Orthorhombic Pd3CuAgSb from first principles

Pd3CuAgSb was modelled from Pd3Ag2Sn (Cmmm) by replacing Sn by Sb, then making a 2 + 2 superlattice of Ag and Cu (100) planes (on the ordered crystal's own axes).

Structure relaxed by r2SCAN in our DFT code. Relaxed separately: the hybrid HSE06 (our DFT code) and PBEsol (our DFT code).

Computing times, on virtual CPUs of a shared AMD EPYC server
Method | k-points | One run
r2SCAN (our DFT code) | 8×4×3 | 2.4 min on 2 CPUs
PBEsol (our DFT code) | 8×4×3 | 2.5 min on 2 CPUs
mBEEF (VASP) | 8×4×3 | not given
r2SCAN+SOC (our DFT code) | 8×4×3 | 2.4 min on 12 CPUs
HSE06 (our DFT code) | 8×4×3 | 2 min on 16 CPUs
One run is the wall time to compute the 24-atom cell from scratch, at fixed geometry with those k-points, plus any analysis of its bands, orbitals and charges, which differs between methods.

HSE06 tends to make a metal's bands too wide and its moments too large, so a GGA is often nearer to measurement. The density of states is a broadened average over interpolated bands, and can be 20% or more from the value at the Fermi level itself.

The crystal is orthorhombic (Pmma). Its primitive cell in extended XYZ format, in Å:
24
Lattice="0 3.7564 0 0 0 8.2393 12.2486 0 0" pbc="T T T"
Pd 0 0 0.054
Pd 6.124 0 2.006
Pd 0 0 4.113
Pd 6.124 0 6.186
Pd 4.066 0 0.071
Pd 10.19 0 1.989
Pd 4.17 0 4.008
Pd 10.294 0 6.291
Pd 8.183 0 0.071
Pd 2.059 0 1.989
Pd 8.079 0 4.008
Pd 1.955 0 6.291
Cu 2.162 1.878 0.057
Cu 8.287 1.878 2.002
Cu 10.086 1.878 0.057
Cu 3.962 1.878 2.002
Ag 2.156 1.878 4.095
Ag 8.28 1.878 6.204
Ag 10.093 1.878 4.095
Ag 3.968 1.878 6.204
Sb 6.124 1.878 0.031
Sb 0 1.878 2.028
Sb 6.124 1.878 4.045
Sb 0 1.878 6.254

Property | r2SCAN | HSE06 | PBEsol
Formation energy (eV/atom) | −0.223 | −0.366 | −0.235
Volume per atom (Å³) | 15.80 | 15.89 | 15.39
Bulk modulus (GPa) | n/a | n/a | 158
Density of states within 0.4 eV of E_F (states/eV per atom) | 0.40 | 0.34 | 0.40
Shear modulus (GPa) | n/a | n/a | 46
Debye temperature from elasticity (K) | n/a | n/a | 275

It has no band gap in r2SCAN, and the states at the Fermi level are mainly Pd d and Sb p. It has none in HSE06 either.

At 0 K, PBEsol finds no imaginary vibration at the zone centre.